Relaxed structures: AgAl3

In AgAl3, every Al atom was replaced by Cu or In. Each began in the structure of AgAl3, and the atoms and the lattice relaxed within its symmetry.

AgAl3 (Pmmn), relaxed in r2SCAN (VASP):
{"group": "Pmmn", "origin": 2, "cell": {"a": 2.9, "b": 3.988, "c": 11.17}, "sites": [["Ag", "2a", 0.25, 0.25, 0.9299], ["Al", "2a", 0.25, 0.25, 0.1864], ["Al", "2a", 0.25, 0.25, 0.4352], ["Al", "2a", 0.25, 0.25, 0.6842]]}

AgAl3 (Pmmn), relaxed in PBEsol (VASP):
{"group": "Pmmn", "origin": 2, "cell": {"a": 2.905, "b": 3.998, "c": 11.141}, "sites": [["Ag", "2a", 0.25, 0.25, 0.9309], ["Al", "2a", 0.25, 0.25, 0.1826], ["Al", "2a", 0.25, 0.25, 0.434], ["Al", "2a", 0.25, 0.25, 0.6856]]}

AgCu3 (Pmmn), relaxed in r2SCAN (VASP):
{"group": "Pmmn", "origin": 2, "cell": {"a": 2.784, "b": 2.794, "c": 13.328}, "sites": [["Ag", "2a", 0.25, 0.25, 0.0814], ["Cu", "2a", 0.25, 0.25, 0.3322], ["Cu", "2a", 0.25, 0.25, 0.5561], ["Cu", "2a", 0.25, 0.25, 0.7797]]}

AgCu3 (started in Pmmn), relaxed in PBEsol (VASP):
{"group": "P4/nmm", "origin": 2, "cell": {"a": 2.732, "c": 13.629}, "sites": [["Ag", "2c", 0.25, 0.25, 0.9207], ["Cu", "2c", 0.25, 0.25, 0.2165], ["Cu", "2c", 0.25, 0.25, 0.4432], ["Cu", "2c", 0.25, 0.25, 0.6699]]}

AgIn3 (Pmmn), relaxed in r2SCAN (VASP):
{"group": "Pmmn", "origin": 2, "cell": {"a": 3.304, "b": 4.116, "c": 13.921}, "sites": [["Ag", "2a", 0.25, 0.25, 0.9488], ["In", "2a", 0.25, 0.25, 0.1558], ["In", "2a", 0.25, 0.25, 0.425], ["In", "2a", 0.25, 0.25, 0.7129]]}

AgIn3 (Pmmn), relaxed in PBEsol (VASP):
{"group": "Pmmn", "origin": 2, "cell": {"a": 3.291, "b": 4.025, "c": 13.828}, "sites": [["Ag", "2a", 0.25, 0.25, 0.9489], ["In", "2a", 0.25, 0.25, 0.1557], ["In", "2a", 0.25, 0.25, 0.4262], ["In", "2a", 0.25, 0.25, 0.7119]]}

AgCu3 (Pmmn), held on the lattice of AgAl3, relaxed in r2SCAN (VASP):
{"group": "Pmmn", "origin": 2, "cell": {"a": 2.899, "b": 3.988, "c": 11.171}, "sites": [["Ag", "2a", 0.25, 0.25, 0.915], ["Cu", "2a", 0.25, 0.25, 0.2219], ["Cu", "2a", 0.25, 0.25, 0.445], ["Cu", "2a", 0.25, 0.25, 0.6705]]}

AgCu3 (Pmmn), held on the lattice of AgAl3, relaxed in PBEsol (VASP):
{"group": "Pmmn", "origin": 2, "cell": {"a": 2.905, "b": 3.998, "c": 11.141}, "sites": [["Ag", "2a", 0.25, 0.25, 0.9171], ["Cu", "2a", 0.25, 0.25, 0.2179], ["Cu", "2a", 0.25, 0.25, 0.4437], ["Cu", "2a", 0.25, 0.25, 0.6715]]}
